Monoclinic Fe6CoNi5 from first principles

The starting structure is that of NiFe (P4/mmm), with 1/6 of the Ni replaced by Co in one ordered arrangement.

PBEsol: plane-wave DFT (VASP), gave the structure
PET-OMat-S: machine-learned potential, relaxed for itself
r2SCAN: meta-GGA DFT (VASP), at the PBEsol geometry

Computing times, on virtual CPUs of a shared AMD EPYC server
Method | k-points | One run
PBEsol (VASP) | 6×13×4 | not given
r2SCAN (VASP) | 6×13×4 | not given
MS1 (VASP) | 6×13×4 | not given
PET-OMat-S | n/a | under 1 s on 1 CPU
PBEsol+DMFT (w2dynamics) | 14×6×4 | 23 min on 16 CPUs
One run is the wall time to compute the 12-atom cell from scratch, at fixed geometry with those k-points, plus any analysis of its bands, orbitals and charges, which differs between methods. DMFT's k-points and times are for primitive cells, which can have fewer atoms, and one run covers its bands and all the iterations of its loop.

The density of states is a broadened average over interpolated bands, and can be 20% or more from the value at the Fermi level itself. The spins were started parallel, and another order may lie lower. The k-mesh alone can make changes of about 3% in the density of states, so its trend here is hardly resolved.

Property | PBEsol | PET-OMat-S | r2SCAN
Formation energy (eV/atom) | −0.032 | −0.043 | n/a
Spin moment per atom (μB) | 1.65 | n/a | 1.79
Volume per atom (Å³) | 10.76 | 11.20 | n/a
Bulk modulus (GPa) | n/a | 164 | n/a
Density of states within 0.4 eV of E_F (states/eV per atom) | 0.95 | n/a | 0.67

It has no band gap in PBEsol, and the states at the Fermi level are mainly Fe d and Ni d. Dynamical mean-field theory (PBEsol+DMFT in w2dynamics; U = 7.3 eV and J = 0.88 eV on Co d; U = 6.6 eV and J = 0.82 eV on Fe d; U = 8.5 eV and J = 0.93 eV on Ni d) describes the paramagnet at 600 K. Such results depend on U and J. The paramagnet is a bad metal, in which d electrons of Fe scatter too strongly to form quasiparticles, so it has no mass enhancement. It has unscreened d moments of up to 2.1 μB.

At 0 K, PET-OMat-S finds no imaginary vibration in a supercell of 48 atoms.

data_Fe6CoNi5
_symmetry_space_group_name_H-M 'P2/m'
_symmetry_Int_Tables_number 10
_cell_length_a 6.074
_cell_length_b 2.472
_cell_length_c 8.604
_cell_angle_alpha 90
_cell_angle_beta 90.2
_cell_angle_gamma 90
loop_
_atom_site_label
_atom_site_fract_x
_atom_site_fract_y
_atom_site_fract_z
Fe1 0.6684 0 0.0836
Fe2 0.0003 0 0.2492
Fe3 0.3334 0 0.4161
Co1 0 0.5 0
Ni1 0.3355 0.5 0.1669
Ni2 0.3327 0.5 0.6657
Ni3 0 0.5 0.5